Ga5P4Bi (R3m)

Ga5P4Bi was derived from Ga5P4Sb (R3m; itself made from GaP by substitution) by replacing Sb by Bi.

How was it computed?
We optimised the atoms and lattice with plane-wave r2SCAN in our DFT code, keeping the symmetry. For comparison we relaxed it with PBEsol (our DFT code) and the machine-learned potential SevenNet-0.

Computing times, on virtual CPUs of a shared AMD EPYC server
Method | k-points | One run
r2SCAN (our DFT code) | 9×9×9 | 2.4 min on 1 CPU
PBEsol (our DFT code) | 9×9×9 | 91 s on 1 CPU
MS0 (VASP) | 9×9×9 | not given
r2SCAN+SOC (our DFT code) | 9×9×9 | 2.7 min on 4 CPUs
HSE06 (our DFT code) | 9×9×9 | 86 s on 16 CPUs
HISS (our DFT code) | 9×9×9 | 88 s on 16 CPUs
SevenNet-0 | n/a | under 1 s on 1 CPU
One run is the wall time to compute the 10-atom cell from scratch, at fixed geometry with those k-points, plus any analysis of its bands, orbitals and charges, which differs between methods.

The formation energy's elemental references include orthorhombic P. The density of states is a broadened average over interpolated bands, and can be 20% or more from the value at the Fermi level itself.

What does the calculation predict?
Property | Method and value
Formation energy (eV/atom) | r2SCAN gives −0.335, PBEsol gives −0.239, SevenNet-0 gives −0.291
Volume per atom (Å³) | r2SCAN gives 22.31, PBEsol gives 22.12, SevenNet-0 gives 22.73
Bulk modulus (GPa) | SevenNet-0 gives 57
Density of states at E_F (states/eV per atom) | r2SCAN gives 0.09, PBEsol gives 0.14

It has no band gap in r2SCAN. It has none in HSE06 either. The tight-binding model GFN1-xTB disagrees on the volume per atom, giving 25.12 Å³.

What is known of its stability?
At 0 K, r2SCAN finds no imaginary vibration at the zone centre, though SevenNet-0 finds a vibration that is very soft or unstable.

Where are the atoms?
{"space_group": "R3m (No. 160, hexagonal axes)", "abc_angstrom": [3.968, 3.968, 49.082], "angles": [90, 90, 120], "sites": [["P", "3a", 0, 0, 0.4549], ["P", "3a", 0, 0, 0.8517], ["P", "3a", 0, 0, 0.2484], ["P", "3a", 0, 0, 0.6451], ["Ga", "3a", 0, 0, 0.9932], ["Ga", "3a", 0, 0, 0.4073], ["Ga", "3a", 0, 0, 0.8035], ["Ga", "3a", 0, 0, 0.2001], ["Ga", "3a", 0, 0, 0.5967], ["Bi", "3a", 0, 0, 0.049]]}